Crystal record: Sn3Ge12Si (P3m1)

The starting structure is that of Ge (P6_3/mmc), with 1/16 of the Ge replaced by Si and 3/16 of the Ge replaced by Sn in one ordered arrangement.

The geometry is from r2SCAN (VASP, 520 eV cutoff) under symmetry constraints. Values from the machine-learned potential MACE-MPA-0 follow a separate relaxation.

Computing times, on virtual CPUs of a shared Intel Xeon server
Method | k-points | One run
r2SCAN (VASP) | 8×8×1 | not given
r2SCAN (GPAW) | 8×8×1 | 15 min on 8 CPUs
SCAN (VASP) | 8×8×1 | not given
SCAN+rVV10 (VASP) | 8×8×1 | not given
HSE06 (VASP) | 8×8×1 | not given
MACE-MPA-0 | n/a | under 1 s on 1 CPU
One run is the wall time to compute the 16-atom cell from scratch, at fixed geometry with those k-points, plus any analysis of its bands, orbitals and charges, which differs between methods. HSE06 (VASP) takes its exact exchange from every second k-point along each axis.

The crystal is trigonal (P3m1). Its primitive cell in fractional coordinates:
a, b, c = 4.115, 4.115, 27.097 Å; α, β, γ = 90°, 90°, 120°
Si 0 0 0.9467
Ge 0 0 0.1989
Ge 0 0 0.4535
Ge 0 0 0.0347
Ge 0.3333 0.6667 0.1696
Ge 0.6667 0.3333 0.3331
Ge 0.6667 0.3333 0.4242
Ge 0 0 0.708
Ge 0 0 0.7986
Ge 0.3333 0.6667 0.6789
Ge 0.6667 0.3333 0.8276
Ge 0.6667 0.3333 0.9195
Ge 0.3333 0.6667 0.5878
Sn 0 0 0.2964
Sn 0.3333 0.6667 0.0714
Sn 0 0 0.551

Si has 4 Ge at 2.39 to 2.49 Å; Sn has 4 Ge at 2.58 to 2.66 Å.

At 0 K, MACE-MPA-0 finds no imaginary vibration in a supercell of 64 atoms. In r2SCAN it is unstable against its elements.

Formation energy (eV/atom): r2SCAN gives 0.063, MACE-MPA-0 gives 0.045
Volume per atom (Å³): r2SCAN gives 24.83, MACE-MPA-0 gives 25.33
Bulk modulus (GPa): MACE-MPA-0 gives 64

It has no band gap in r2SCAN. Local-orbital BLYP in the program SIESTA disagrees on the volume per atom, giving 28.05 Å³.